CsNa3Mn2F12 (P-4m2)

The starting structure is that of RbK3Mn2F12 (P-4m2), with K replaced by Na, and Rb replaced by Cs.

VASP relaxed the atoms and the lattice in PBE+U, with PBE PAW potentials (F, Na_pv, Mn_pv, Cs_sv), a 520 eV cutoff, Gaussian smearing of 0.05 eV, U = 3.9 eV on Mn d and 4×4×3 k-points along the computed cell's own vectors. r2SCAN was run once at that geometry, with no U, from the same starting spins. The spins are collinear and spin–orbit coupling is left out, so no moment has an orbital part. An atom's moment is the part within a sphere round it, so the atoms' moments needn't add up to the cell's. In a test, such moments on V to Ni lay typically 0.2 to 0.4 μB from measured ordered moments. In a test, a search of spin orders like the one below ended with antiparallel spins for three in four known antiferromagnets, and with parallel ones for seven in eight ferromagnets.

Computing times, on virtual CPUs of a shared Intel Xeon server
Method | k-points | Work | Runs | Total CPU time
PBE+U (VASP) | 4×4×3 | 1 cell of 18 atoms, relaxed | 3 | 40 min
r2SCAN (VASP) | 4×4×3 | 1 cell of 18 atoms, fixed geometry | 1 | 42 min
A total includes any relaxation, mostly from another method's geometry, and further runs for band edges, spin states, other properties or references, whose cells and meshes can differ.

A machine-learned potential finds that the relaxed structure, once disturbed, distorts and gains about 52 meV per atom or more. The PBE+U formation energy is against the pure elements, each relaxed by the same method but with no U on Mn. It includes the fitted corrections of Wang et al. (2021) that the Materials Project uses: −0.462 eV for each F and −1.668 eV for each Mn. In a test on known compounds, such values lay typically 0.05 eV per atom from measured enthalpies, and over 0.18 in one case of ten. It doesn't show whether the crystal is stable against other compounds.

The crystal is tetragonal, P-4m2 (No. 115), with a = 5.871 Å, c = 8.151 Å. These and the sites are of the conventional cell, and the computed one has 18 atoms.

Element | Site | Position | Spin moment in PBE+U (μB) | Spin moment in r2SCAN (μB)
F | 2g | 0, 1/2, 0.4481 | 0.00 | 0.02
F | 2g | 1/2, 0, 0.0028 | 0.00 | 0.02
F | 8l | 0.2189, 0.2751, 0.2185 | 0.00 | 0.02
Na | 1a | 0, 0, 0 | 0.00 | 0.00
Na | 1b | 1/2, 1/2, 0 | 0.00 | 0.00
Na | 1d | 0, 0, 1/2 | 0.00 | 0.00
Mn | 2g | 0, 1/2, 0.2194 | 2.97 | 2.82
Cs | 1c | 1/2, 1/2, 1/2 | 0.00 | 0.00

Property | Method and value
Net spin moment of the 18-atom cell | PBE+U gives 6.00 μB, r2SCAN gives 6.01 μB
Formation energy | PBE+U gives −2.785 eV/atom
Volume | PBE+U gives 15.61 Å³ per atom

In PBE+U the state given has parallel spins, and a gap at the computed k-points. Its spins started with sizes of 5 μB on Mn. The crystal was first relaxed from a start with parallel spins, and one other pattern of signs was then tried at that geometry. The first state is the one given. The other had antiparallel spins that cancel, and lay within 1 meV per atom of Mn of it, above or below. So small a difference leaves the true order open. The relaxation kept the symmetry of the atoms and their starting spins. Any distortions of under 0.02 Å were then averaged out.